Relaxed structures: Sb4S3Te3

One point defect at a time was put into a sheet of Sb4S3Te3: Sb vacancy (next to 4 S and 2 Te); S-on-Te antisite (site 1 of 3); Te vacancy (site 2 of 3). The perfect cell has 20 atoms. Its lattice was held, and the atoms relaxed.

A sheet of Sb4S3Te3, relaxed in PBE (VASP):
20
Lattice="4.0893 -7.2821 0 4.0893 7.2821 0 0 0 20.1737" pbc="T T F"
S 4.089 -4.738 6.518
S 2.045 -1.428 6.509
S 6.134 -1.428 6.509
S 4.089 2.544 6.518
Sb 4.089 -2.483 7.732
Sb 4.089 4.799 7.732
Sb 2.045 1.437 7.963
Sb 6.134 1.437 7.963
S 2.045 3.418 9.651
S 6.134 3.418 9.651
Te 4.089 -7.275 9.863
Te 4.089 0.007 9.863
Sb 4.089 -4.805 11.477
Sb 4.089 2.478 11.477
Sb 2.045 -1.214 12.06
Sb 6.134 -1.214 12.06
Te 2.045 1.332 13.395
Te 6.134 1.332 13.395
Te 4.089 -2.45 13.755
Te 4.089 4.832 13.755

A neutral Sb vacancy (next to 4 S and 2 Te) in a sheet of Sb4S3Te3, 20-atom cell, relaxed in PBE (VASP):
19
Lattice="4.0893 -7.2821 0 4.0893 7.2821 0 0 0 20.1737" pbc="T T F"
S 2.045 -1.776 6.502
S 6.134 -1.129 6.451
S 3.979 -5.06 6.76
S 4.2 2.222 6.76
Sb 6.134 0.958 7.654
Sb 3.855 -2.775 7.856
Sb 4.324 4.507 7.856
S 2.045 -3.466 9.793
Te 0.192 0.088 9.817
Te 3.897 0.088 9.817
S 6.134 -3.406 10.177
Sb 6.134 -1.114 11.541
Sb 4.119 -4.657 11.634
Sb 4.06 2.625 11.634
Sb 2.045 -1.116 11.84
Te 6.134 1.34 13.42
Te 2.045 1.396 13.421
Te 4.249 -2.276 13.511
Te 3.93 5.006 13.511

A neutral S-on-Te antisite (site 1 of 3) in a sheet of Sb4S3Te3, 20-atom cell, relaxed in PBE (VASP):
20
Lattice="4.0893 -7.2821 0 4.0893 7.2821 0 0 0 20.1737" pbc="T T F"
S 2.091 -1.396 6.596
S 6.088 -1.396 6.596
S 4.089 2.534 6.55
S 4.089 -4.658 6.698
Sb 4.089 4.817 7.815
Sb 4.089 -2.405 7.874
Sb 2.119 1.428 8.026
Sb 6.06 1.428 8.026
S 4.089 0.266 9.715
S 2.125 3.438 9.713
S 6.054 3.438 9.713
Te 0 0.001 9.893
Sb 4.089 2.374 11.272
Sb 4.089 -4.855 11.698
Sb 2.104 -1.232 11.869
Sb 6.075 -1.232 11.869
Te 2.079 1.207 13.389
Te 6.1 1.207 13.389
Te 4.089 4.802 13.411
Te 4.089 -2.482 13.735

A neutral Te vacancy (site 2 of 3) in a sheet of Sb4S3Te3, 20-atom cell, relaxed in PBE (VASP):
19
Lattice="4.0893 -7.2821 0 4.0893 7.2821 0 0 0 20.1737" pbc="T T F"
S 4.148 -4.736 6.488
S 2.045 -1.579 6.49
S 4.03 2.546 6.488
S 6.134 -1.299 6.666
Sb 3.99 -2.589 7.794
Sb 2.045 1.516 7.811
Sb 4.188 4.693 7.794
Sb 6.134 0.929 8.004
S 2.045 3.431 9.546
Te 0.078 -0.044 9.861
Te 4.011 -0.044 9.861
S 6.134 3.452 9.937
Sb 4.056 -4.78 11.42
Sb 4.122 2.502 11.42
Sb 6.134 -1.203 11.961
Sb 2.045 -0.772 12.324
Te 6.134 1.344 13.335
Te 4.023 -2.366 13.646
Te 4.155 4.916 13.646
